La2Pd2AlInGa4 (Pmm2)

This crystal was built from LaAuInGa2 (Imm2) by making a 1 + 1 superlattice of In and Al (001) planes ({001} on the underlying tetragonal axes), then replacing Au by Pd.

r2SCAN: meta-GGA DFT, gave the structure
HSE06: hybrid DFT, relaxed for itself
PBEsol: plane-wave DFT, relaxed for itself
HISS+SOC: hybrid DFT, relaxed for itself

Computing times, on virtual CPUs of a shared AMD EPYC server
Method | k-points | One run
r2SCAN | 7×7×3 | 79 s on 1 CPU
PBEsol | 7×7×3 | 54 s on 1 CPU
r2SCAN+rVV10+SOC | 7×7×3 | 1.8 min on 2 CPUs
HSE06 | 7×7×3 | 1.7 min on 6 CPUs
HISS+SOC | 7×7×3 | 4.3 min on 16 CPUs
One run is the wall time to compute the 10-atom cell from scratch, at fixed geometry with those k-points, plus any analysis of its bands, orbitals and charges, which differs between methods.

HSE06 tends to make a metal's bands too wide and its moments too large, so a GGA is often nearer to measurement. HISS+SOC tends to make a metal's bands too wide and its moments too large, so a GGA is often nearer to measurement. HISS is a doubly range-separated hybrid on PBE, with exact exchange only at middle range. The density of states is a broadened average over interpolated bands, and can be 20% or more from the value at the Fermi level itself.

Formation energy (eV/atom): r2SCAN gives −0.779, HSE06 gives −0.841, PBEsol gives −0.730
Volume per atom (Å³): r2SCAN gives 20.81, HSE06 gives 20.88, PBEsol gives 20.31, HISS+SOC gives 20.71
Bulk modulus (GPa): r2SCAN gives 87, HSE06 gives 85, PBEsol gives 89
Density of states at E_F (states/eV per atom): r2SCAN gives 0.43, HSE06 gives 0.36, PBEsol gives 0.47, HISS+SOC gives 0.34
Shear modulus (GPa): r2SCAN gives 40, HSE06 gives 41, PBEsol gives 39
Debye temperature from elasticity (K): r2SCAN gives 284, HSE06 gives 287, PBEsol gives 280

It has no band gap in r2SCAN, and the states at the Fermi level are mainly La d and Ga p. It has none in HSE06 or HISS+SOC either.

At 0 K, PBEsol finds no imaginary vibration at the zone centre.

The crystal is orthorhombic (Pmm2). Its primitive cell in POSCAR format:
La2Pd2AlInGa4
1.0
4.3671 0 0
0 4.3786 0
0 0 10.8838
Ga Al In La Pd
4 1 1 2 2
Direct
0 0 0.4011
0.5 0.5 0.9172
0 0.5 0.2573
0.5 0 0.7549
0.5 0 0.2551
0 0.5 0.7615
0.5 0.5 0.4915
0 0 0.0045
0.5 0.5 0.1449
0 0 0.6293